Relaxed structures: MoReS3Se

Biaxial strain was applied to MoReS3Se in the (0001) plane. Positive strain is tensile. The atoms and the rest of the lattice relaxed, so that the only stress is the imposed one.

MoReS3Se (P3m1), +3% biaxial strain in the (0001) plane, relaxed in PBE+D3(BJ) (VASP):
{"group": "P3m1", "cell": {"a": 3.229, "c": 12.056}, "sites": [["Mo", "1a", 0, 0, 0.2485], ["Re", "1c", "2/3", "1/3", 0.7594], ["S", "1a", 0, 0, 0.881], ["S", "1c", "2/3", "1/3", 0.1208], ["S", "1c", "2/3", "1/3", 0.3767], ["Se", "1a", 0, 0, 0.6135]]}

MoReS3Se (P3m1), +3% biaxial strain in the (0001) plane, other dimensions held, relaxed in PBE+D3(BJ) (VASP):
{"group": "P3m1", "cell": {"a": 3.229, "c": 12.351}, "sites": [["Mo", "1a", 0, 0, 0.2487], ["Re", "1c", "2/3", "1/3", 0.7593], ["S", "1a", 0, 0, 0.8782], ["S", "1c", "2/3", "1/3", 0.1238], ["S", "1c", "2/3", "1/3", 0.3741], ["Se", "1a", 0, 0, 0.6159]]}
